Triclinic C10H10Au2Cl2N2Se2 from first principles

This crystal was modelled from C10H10Au2Cl2N2O2 (P-1) by replacing O by Se.

The geometry is from HSE06+D3 (VASP, 520 eV cutoff) under symmetry constraints. Values from r2SCAN+D3(BJ) (our DFT code) follow a separate relaxation.

Computing times, on virtual CPUs of a shared AMD EPYC server
Method | k-points | One run
HSE06+D3 (VASP) | 2×2×2 | not given
r2SCAN+D3(BJ) (our DFT code) | 3×3×3 | 2.1 min on 2 CPUs
SCAN+rVV10 (VASP) | 3×3×3 | not given
r2SCAN+rVV10 (our DFT code) | 3×3×3 | 56 s on 4 CPUs
B1WC (VASP) | 2×2×2 | not given
One run is the wall time to compute the 56-atom cell from scratch, at fixed geometry with those k-points, plus any analysis of its bands, orbitals and charges, which differs between methods. Semilocal runs correct the energies, forces and stresses of HSE06+D3 (VASP) for a coarse k-mesh, and a single run's time leaves them out.

An atom moved by 1.2 Å as the cell relaxed, so its bonds may not be those that it was built with. The formation energy's elemental references include diamond-cubic C. HSE06+D3 (VASP): In tests on layered crystals, this functional mostly had a layer's own lattice within 1%, but put the layers 2 to 3% too far apart. The HSE06+D3 k-mesh is coarse, which can put its gap about 0.05 eV off.

The crystal is triclinic (P-1). Its primitive cell in extended XYZ format, in Å:
56
Lattice="8.9674 -0.1024 -0.0641 0.6801 9.3746 -0.1537 3.5384 0.7973 9.3419" pbc="T T T"
H 6.414 2.811 2.215
H 6.772 7.258 6.909
H 6.112 1.646 0.982
H 7.074 8.424 8.142
H 2.54 1.546 4.195
H 10.646 8.524 4.929
H 11.053 3.254 5.912
H 2.133 6.816 3.212
H 3.67 5.45 5.723
H 9.516 4.619 3.401
H 9.405 8.648 1.286
H 3.781 1.421 7.839
H 8.712 9.497 2.612
H 4.474 0.573 6.512
H 5.668 6.01 1.545
H 7.518 4.059 7.579
H 9.443 5.047 8.975
H 3.743 5.023 0.149
H 11.504 5.449 7.48
H 1.682 4.62 1.644
C 4.603 1.889 2.326
C 8.583 8.181 6.798
C 4.149 2.724 3.398
C 9.036 7.345 5.726
C 3.117 2.459 4.265
C 10.069 7.61 4.859
C 2.871 3.45 5.238
C 10.315 6.62 3.887
C 3.688 4.537 5.149
C 9.498 5.532 3.975
C 7.587 7.955 1.927
C 5.599 2.115 7.197
C 7.496 6.931 0.923
C 5.689 3.139 8.201
C 6.49 5.996 0.84
C 6.696 4.074 8.284
C 10.14 5.857 9.136
C 3.045 4.212 -0.012
C 11.227 6.045 8.335
C 1.959 4.025 0.789
N 5.769 2.151 1.796
N 7.417 7.919 7.328
N 8.614 8.762 1.915
N 4.572 1.308 7.209
Se 4.907 4.403 3.785
Se 8.279 5.667 5.339
Se 12.261 7.466 8.856
Se 0.925 2.603 0.268
Cl 2.772 8.041 0.843
Cl 10.414 2.028 8.282
Cl 4.745 8.068 5.173
Cl 8.441 2.001 3.951
Au 3.483 0.374 1.69
Au 9.703 9.696 7.434
Au 6.221 8.081 3.383
Au 6.965 1.989 5.741

Property | HSE06+D3 | r2SCAN+D3(BJ)
Band gap (eV) | 2.95 | 1.98
Formation energy (eV/atom) | n/a | −0.038
Volume per atom (Å³) | 14.09 | 13.49
Harmonic-mean hole mass (m_e) | 3.58 | 3.35

In HSE06+D3 the gap is nearly direct.

At 0 K, rVV10 in our DFT code finds no imaginary vibration at the zone centre.